Relaxed structures: WMo2CrN4

Films of WMo2CrN4 with (11-20) faces were cut to different thicknesses. Each has the bulk's composition, and bare surfaces. The in-plane lattice was held at the bulk's, and all atoms relaxed.

The (11-20) surface of WMo2CrN4 (P-6m2), 4.2 Å film, relaxed in r2SCAN:
24
Lattice="11.2014 0 0 0 4.8624 0 0 0 15.7939" pbc="T T F"
N 4.161 4.033 6.544
N 7.04 4.033 6.544
N 1.367 0.89 6.558
N 9.834 0.89 6.558
W 5.601 2.636 6.591
Mo 2.764 2.314 6.657
Mo 8.438 2.314 6.657
Cr 0 2.214 6.9
Cr 0 0.006 7.897
Mo 2.747 0.039 7.897
W 5.601 0.027 7.897
Mo 8.454 0.039 7.897
N 4.274 1.609 7.897
N 6.927 1.609 7.897
N 1.389 3.322 7.897
N 9.813 3.322 7.897
Cr 0 2.214 8.894
Mo 2.764 2.314 9.137
Mo 8.438 2.314 9.137
N 1.367 0.89 9.236
N 9.834 0.89 9.236
W 5.601 2.636 9.203
N 4.161 4.033 9.25
N 7.04 4.033 9.25

The (11-20) surface of WMo2CrN4 (P-6m2), 4.2 Å film, relaxed in PBEsol:
24
Lattice="11.1152 0 0 0 4.8405 0 0 0 15.7939" pbc="T T F"
N 4.123 4.001 6.538
N 6.992 4.001 6.538
N 1.348 0.876 6.584
N 9.767 0.876 6.584
W 5.558 2.602 6.631
Mo 2.711 2.387 6.664
Mo 8.404 2.387 6.664
Cr 0 2.178 6.853
Cr 0 0.033 7.897
W 5.558 0.025 7.897
N 4.159 1.572 7.897
N 6.957 1.572 7.897
N 1.316 3.3 7.897
N 9.799 3.3 7.897
Mo 2.716 4.835 7.897
Mo 8.399 4.835 7.897
Cr 0 2.178 8.941
Mo 2.711 2.387 9.13
Mo 8.404 2.387 9.13
N 1.348 0.876 9.21
N 9.767 0.876 9.21
W 5.558 2.602 9.163
N 4.123 4.001 9.256
N 6.992 4.001 9.256

The (11-20) surface of WMo2CrN4 (P-6m2), 5.6 Å film, relaxed in r2SCAN:
32
Lattice="11.2014 0 0 0 4.8624 0 0 0 17.1909" pbc="T T F"
N 4.17 3.975 6.537
N 7.031 3.975 6.537
N 1.339 0.903 6.629
N 9.862 0.903 6.629
W 5.601 2.524 6.574
Mo 2.715 2.41 6.739
Mo 8.487 2.41 6.739
Cr 0 2.28 6.779
N 4.296 1.57 7.845
N 6.906 1.57 7.845
N 1.225 3.317 7.837
N 9.977 3.317 7.837
W 5.601 4.811 7.816
Mo 2.726 4.86 7.835
Mo 8.476 4.86 7.835
Cr 0 0.078 7.888
Cr 0 2.509 9.303
N 4.296 4.001 9.346
N 6.906 4.001 9.346
N 1.225 0.886 9.354
N 9.977 0.886 9.354
Mo 2.726 2.428 9.356
W 5.601 2.38 9.375
Mo 8.476 2.428 9.356
Cr 0 4.711 10.412
Mo 2.715 4.841 10.452
Mo 8.487 4.841 10.452
W 5.601 0.092 10.617
N 1.339 3.334 10.562
N 9.862 3.334 10.562
N 4.17 1.544 10.654
N 7.031 1.544 10.654

The (11-20) surface of WMo2CrN4 (P-6m2), 5.6 Å film, relaxed in PBEsol:
32
Lattice="11.1152 0 0 0 4.8405 0 0 0 17.1909" pbc="T T F"
N 4.131 3.952 6.536
N 6.984 3.952 6.536
N 1.324 0.9 6.633
N 9.791 0.9 6.633
W 5.558 2.508 6.584
Mo 2.694 2.409 6.734
Mo 8.421 2.409 6.734
Cr 0 2.268 6.801
Mo 2.705 4.836 7.838
W 5.558 4.795 7.814
Mo 8.41 4.836 7.838
Cr 0 0.069 7.879
N 4.242 1.57 7.859
N 6.873 1.57 7.859
N 1.229 3.295 7.864
N 9.886 3.295 7.864
N 1.229 0.874 9.327
N 9.886 0.874 9.327
Cr 0 2.489 9.312
N 4.242 3.99 9.332
N 6.873 3.99 9.332
Mo 2.705 2.416 9.353
W 5.558 2.374 9.377
Mo 8.41 2.416 9.353
Cr 0 4.688 10.39
Mo 2.694 4.829 10.457
Mo 8.421 4.829 10.457
W 5.558 0.088 10.607
N 1.324 3.32 10.558
N 9.791 3.32 10.558
N 4.131 1.532 10.655
N 6.984 1.532 10.655

The (11-20) surface of WMo2CrN4 (P-6m2), 7.0 Å film, relaxed in r2SCAN:
40
Lattice="11.2014 0 0 0 4.8624 0 0 0 18.5879" pbc="T T F"
W 5.601 2.529 6.537
N 4.188 3.975 6.48
N 7.014 3.975 6.48
N 1.345 0.897 6.628
N 9.856 0.897 6.628
Mo 2.707 2.501 6.646
Mo 8.495 2.501 6.646
Cr 0 2.219 6.768
N 4.251 1.596 7.836
N 6.951 1.596 7.836
Mo 2.714 4.796 7.783
Mo 8.488 4.796 7.783
W 5.601 4.853 7.788
Cr 0 0.033 7.932
N 1.222 3.252 7.905
N 9.979 3.252 7.905
N 1.273 0.827 9.294
N 9.928 0.827 9.294
W 5.601 2.396 9.294
Cr 0 2.471 9.294
Mo 2.696 2.509 9.294
Mo 8.506 2.509 9.294
N 4.274 4.047 9.294
N 6.927 4.047 9.294
Cr 0 0.033 10.656
N 1.222 3.252 10.683
N 9.979 3.252 10.683
N 4.251 1.596 10.751
N 6.951 1.596 10.751
Mo 2.714 4.796 10.805
Mo 8.488 4.796 10.805
W 5.601 4.853 10.8
Cr 0 2.219 11.82
Mo 2.707 2.501 11.942
Mo 8.495 2.501 11.942
N 1.345 0.897 11.96
N 9.856 0.897 11.96
W 5.601 2.529 12.051
N 4.188 3.975 12.108
N 7.014 3.975 12.108

The (11-20) surface of WMo2CrN4 (P-6m2), 7.0 Å film, relaxed in PBEsol:
40
Lattice="11.1152 0 0 0 4.8405 0 0 0 18.5879" pbc="T T F"
W 5.558 2.516 6.544
N 4.144 3.96 6.503
N 6.971 3.96 6.503
N 1.32 0.895 6.636
N 9.795 0.895 6.636
Mo 2.691 2.457 6.663
Mo 8.424 2.457 6.663
Cr 0 2.223 6.789
N 4.214 1.593 7.848
N 6.901 1.593 7.848
Mo 2.695 4.811 7.812
W 5.558 4.824 7.798
Mo 8.42 4.811 7.812
Cr 0 0.03 7.925
N 1.232 3.244 7.915
N 9.883 3.244 7.915
N 1.262 0.821 9.294
N 9.853 0.821 9.294
W 5.558 2.388 9.294
Cr 0 2.472 9.294
Mo 2.692 2.45 9.294
Mo 8.423 2.45 9.294
N 4.23 4.032 9.294
N 6.885 4.032 9.294
Cr 0 0.03 10.663
N 4.214 1.593 10.739
N 6.901 1.593 10.739
N 1.232 3.244 10.673
N 9.883 3.244 10.673
Mo 2.695 4.811 10.776
W 5.558 4.824 10.79
Mo 8.42 4.811 10.776
Cr 0 2.223 11.799
Mo 2.691 2.457 11.925
Mo 8.424 2.457 11.925
N 1.32 0.895 11.952
N 9.795 0.895 11.952
W 5.558 2.516 12.044
N 4.144 3.96 12.085
N 6.971 3.96 12.085
